Relaxed structures: NbAl

Films of NbAl with (010) faces were cut to different thicknesses. Each has the bulk's composition, and bare surfaces. Indices refer to the conventional cell of the ordered crystal (Cmmm). The in-plane lattice was held at the bulk's, and all atoms relaxed.

NbAl (Cmmm), relaxed in PBEsol (VASP):
{"group": "Cmmm", "cell": {"a": 3.999, "b": 12.866, "c": 3.831}, "sites": [["Al", "2c", 0, 0.5, 0.5], ["Al", "4i", 0, 0.3353, 0], ["Nb", "2a", 0, 0, 0], ["Nb", "4j", 0, 0.1668, 0.5]]}

The (010) surface of NbAl (Cmmm), 6.4 Å film, relaxed in PBEsol (VASP):
6
Lattice="3.8314 0 0 0 3.9987 0 0 0 17.3076" pbc="T T F"
Al 0 0 6.541
Nb 1.916 1.999 6.639
Al 1.916 0 8.654
Nb 0 1.999 8.654
Nb 1.916 1.999 10.669
Al 0 0 10.766

The (010) surface of NbAl (Cmmm), 12.9 Å film, relaxed in PBEsol (VASP):
12
Lattice="3.8314 0 0 0 3.9987 0 0 0 23.7404" pbc="T T F"
Al 0 0 6.536
Nb 1.916 1.999 6.634
Al 1.916 0 8.622
Nb 0 1.999 8.648
Al 0 0 10.769
Nb 1.916 1.999 10.8
Nb 1.916 0 12.94
Al 0 1.999 12.971
Nb 0 0 15.093
Al 1.916 1.999 15.118
Nb 1.916 0 17.107
Al 0 1.999 17.204

The (010) surface of NbAl (Cmmm), 19.3 Å film, relaxed in PBEsol (VASP):
18
Lattice="3.8314 0 0 0 3.9987 0 0 0 30.1731" pbc="T T F"
Al 0 0 6.535
Nb 1.916 1.999 6.632
Al 1.916 0 8.628
Nb 0 1.999 8.645
Al 0 0 10.767
Nb 1.916 1.999 10.81
Nb 1.916 0 12.939
Al 0 1.999 12.972
Nb 0 0 15.087
Al 1.916 1.999 15.087
Nb 1.916 0 17.234
Al 0 1.999 17.201
Al 0 0 19.406
Nb 1.916 1.999 19.363
Al 1.916 0 21.545
Nb 0 1.999 21.528
Nb 1.916 1.999 23.541
Al 0 0 23.638
